Orthorhombic SrCoSO from first principles

This crystal was derived from BaCoSO (Cmcm) by replacing Ba by Sr.

We optimised the atoms and lattice with plane-wave PBE in VASP, keeping the symmetry. For comparison we relaxed it with the machine-learned potential MACE-MPA-0.

Computing times, on virtual CPUs of a shared server
Method | k-points | One run
PBE (VASP) | 10×10×7 | 3.4 min on 8 CPUs
MACE-MPA-0 | n/a | under 1 s on 1 CPU
One run is the wall time to compute the 8-atom cell from scratch, at fixed geometry with those k-points, plus any analysis of its bands, orbitals and charges, which differs between methods.

The density of states is a broadened average over interpolated bands, and can be 20% or more from the value at the Fermi level itself. The formation energy's elemental references include the S8 molecule. Bulk SrCoSO was computed with parallel spins. At its relaxed geometry under PBE, one antiparallel start ends about 135 meV per magnetic atom lower, so the moment, gap and stability given are not the ground state's.

Property | PBE | MACE-MPA-0
Formation energy (eV/atom) | −1.450 | n/a
Spin moment per atom (μB) | 0.73 | n/a
Volume per atom (Å³) | 17.30 | 17.73
Bulk modulus (GPa) | n/a | 66
Density of states at E_F (states/eV per atom) | 0.51 | n/a

It has no band gap in PBE, and the states at the Fermi level are mainly Co d.

At 0 K, MACE-MPA-0 finds no imaginary vibration in a supercell of 64 atoms.

{"space_group": "Cmcm (No. 63)", "abc_angstrom": [3.824, 12.325, 5.874], "angles": [90, 90, 90], "sites": [["O", "4a", 0, 0, 0], ["S", "4c", 0, 0.6978, 0.25], ["Co", "4c", 0, 0.1006, 0.25], ["Sr", "4c", 0, 0.3895, 0.25]]}